Relaxed structures: Hf3ZrSe8

Hydrostatic pressure was applied to Hf3ZrSe8. The atoms and the lattice relaxed at each pressure.

Hf3ZrSe8 (P-3m1), at 1 GPa, relaxed in r2SCAN+rVV10:
{"group": "P-3m1", "cell": {"a": 3.743, "c": 24.314}, "sites": [["Hf", "1a", 0, 0, 0], ["Hf", "2c", 0, 0, 0.2499], ["Se", "2d", "1/3", "2/3", 0.064], ["Se", "2d", "1/3", "2/3", 0.3139], ["Se", "2d", "1/3", "2/3", 0.5651], ["Se", "2d", "1/3", "2/3", 0.8142], ["Zr", "1b", 0, 0, 0.5]]}

Hf3ZrSe8 (P-3m1), at 1 GPa, relaxed in rVV10:
{"group": "P-3m1", "cell": {"a": 3.782, "c": 24.361}, "sites": [["Hf", "1a", 0, 0, 0], ["Hf", "2c", 0, 0, 0.2499], ["Se", "2d", "1/3", "2/3", 0.0651], ["Se", "2d", "1/3", "2/3", 0.3151], ["Se", "2d", "1/3", "2/3", 0.566], ["Se", "2d", "1/3", "2/3", 0.8152], ["Zr", "1b", 0, 0, 0.5]]}

Hf3ZrSe8 (P-3m1), at 2 GPa, relaxed in r2SCAN+rVV10:
{"group": "P-3m1", "cell": {"a": 3.726, "c": 23.973}, "sites": [["Hf", "1a", 0, 0, 0], ["Hf", "2c", 0, 0, 0.2498], ["Se", "2d", "1/3", "2/3", 0.065], ["Se", "2d", "1/3", "2/3", 0.3149], ["Se", "2d", "1/3", "2/3", 0.5661], ["Se", "2d", "1/3", "2/3", 0.8152], ["Zr", "1b", 0, 0, 0.5]]}

Hf3ZrSe8 (P-3m1), at 2 GPa, relaxed in rVV10:
{"group": "P-3m1", "cell": {"a": 3.763, "c": 24.062}, "sites": [["Hf", "1a", 0, 0, 0], ["Hf", "2c", 0, 0, 0.2499], ["Se", "2d", "1/3", "2/3", 0.0661], ["Se", "2d", "1/3", "2/3", 0.316], ["Se", "2d", "1/3", "2/3", 0.567], ["Se", "2d", "1/3", "2/3", 0.8162], ["Zr", "1b", 0, 0, 0.5]]}

Hf3ZrSe8 (P-3m1), at 4 GPa, relaxed in r2SCAN+rVV10:
{"group": "P-3m1", "cell": {"a": 3.694, "c": 23.492}, "sites": [["Hf", "1a", 0, 0, 0], ["Hf", "2c", 0, 0, 0.2498], ["Se", "2d", "1/3", "2/3", 0.0666], ["Se", "2d", "1/3", "2/3", 0.3164], ["Se", "2d", "1/3", "2/3", 0.5677], ["Se", "2d", "1/3", "2/3", 0.8168], ["Zr", "1b", 0, 0, 0.5]]}

Hf3ZrSe8 (P-3m1), at 4 GPa, relaxed in rVV10:
{"group": "P-3m1", "cell": {"a": 3.727, "c": 23.603}, "sites": [["Hf", "1a", 0, 0, 0], ["Hf", "2c", 0, 0, 0.2499], ["Se", "2d", "1/3", "2/3", 0.0676], ["Se", "2d", "1/3", "2/3", 0.3174], ["Se", "2d", "1/3", "2/3", 0.5685], ["Se", "2d", "1/3", "2/3", 0.8177], ["Zr", "1b", 0, 0, 0.5]]}
